Relaxed structures: AuCuSn2

One point defect at a time was put into AuCuSn2: Sn vacancy (next to 6 Au); Au-on-Sn antisite (next to 3 Au and 3 Cu); Cu-on-Au antisite. The perfect cell has 32 atoms. Its lattice was held, and the atoms relaxed.

A neutral Sn vacancy (next to 6 Au) in AuCuSn2 (P-6m2), 32-atom cell, relaxed in PBEsol:
{"group": "P-6m2", "cell": {"a": 8.462, "c": 10.505}, "sites": [["Au", "2i", "2/3", "1/3", 0.1356], ["Au", "6n", 0.1697, 0.3394, 0.1338], ["Cu", "2i", "2/3", "1/3", 0.3824], ["Cu", "6n", 0.1644, 0.3287, 0.3842], ["Sn", "1b", 0, 0, 0.5], ["Sn", "2h", "1/3", "2/3", 0.2804], ["Sn", "3j", 0.5, 0, 0], ["Sn", "3k", 0.5013, 0.0026, 0.5], ["Sn", "6n", 0.3284, 0.1642, 0.2638]]}

A neutral Au-on-Sn antisite (next to 3 Au and 3 Cu) in AuCuSn2 (P-6m2), 32-atom cell, relaxed in PBEsol:
{"group": "P3m1", "cell": {"a": 8.462, "c": 10.505}, "sites": [["Au", "1a", 0, 0, 0.7128], ["Au", "1b", "1/3", "2/3", 0.136], ["Au", "1b", "1/3", "2/3", 0.8647], ["Au", "3d", 0.3261, 0.1631, 0.8629], ["Au", "3d", 0.3337, 0.1669, 0.1352], ["Cu", "1b", "1/3", "2/3", 0.386], ["Cu", "1b", "1/3", "2/3", 0.616], ["Cu", "3d", 0.334, 0.167, 0.3844], ["Cu", "3d", 0.3366, 0.1683, 0.6159], ["Sn", "1a", 0, 0, 0.2725], ["Sn", "1c", "2/3", "1/3", 0.4998], ["Sn", "1c", "2/3", "1/3", 0.9973], ["Sn", "3d", 0.0004, 0.5002, 0.2705], ["Sn", "3d", 0.1639, 0.3277, 0.5057], ["Sn", "3d", 0.1661, 0.3322, 0.9985], ["Sn", "3d", 0.5005, 0.0011, 0.7319]]}

A neutral Cu-on-Au antisite in AuCuSn2 (P-6m2), 32-atom cell, relaxed in PBEsol:
{"group": "P3m1", "cell": {"a": 8.462, "c": 10.505}, "sites": [["Au", "1a", 0, 0, 0.1288], ["Au", "3d", 0.0008, 0.5004, 0.8643], ["Au", "3d", 0.5026, 0.0052, 0.1345], ["Cu", "1a", 0, 0, 0.3842], ["Cu", "1a", 0, 0, 0.6221], ["Cu", "1a", 0, 0, 0.8662], ["Cu", "3d", 0.0008, 0.5004, 0.3842], ["Cu", "3d", 0.0038, 0.5019, 0.6162], ["Sn", "1b", "1/3", "2/3", 0.0037], ["Sn", "1b", "1/3", "2/3", 0.5013], ["Sn", "1c", "2/3", "1/3", 0.2703], ["Sn", "1c", "2/3", "1/3", 0.7278], ["Sn", "3d", 0.162, 0.3241, 0.737], ["Sn", "3d", 0.1661, 0.3322, 0.2679], ["Sn", "3d", 0.3267, 0.1633, 0.9935], ["Sn", "3d", 0.3321, 0.1661, 0.501]]}
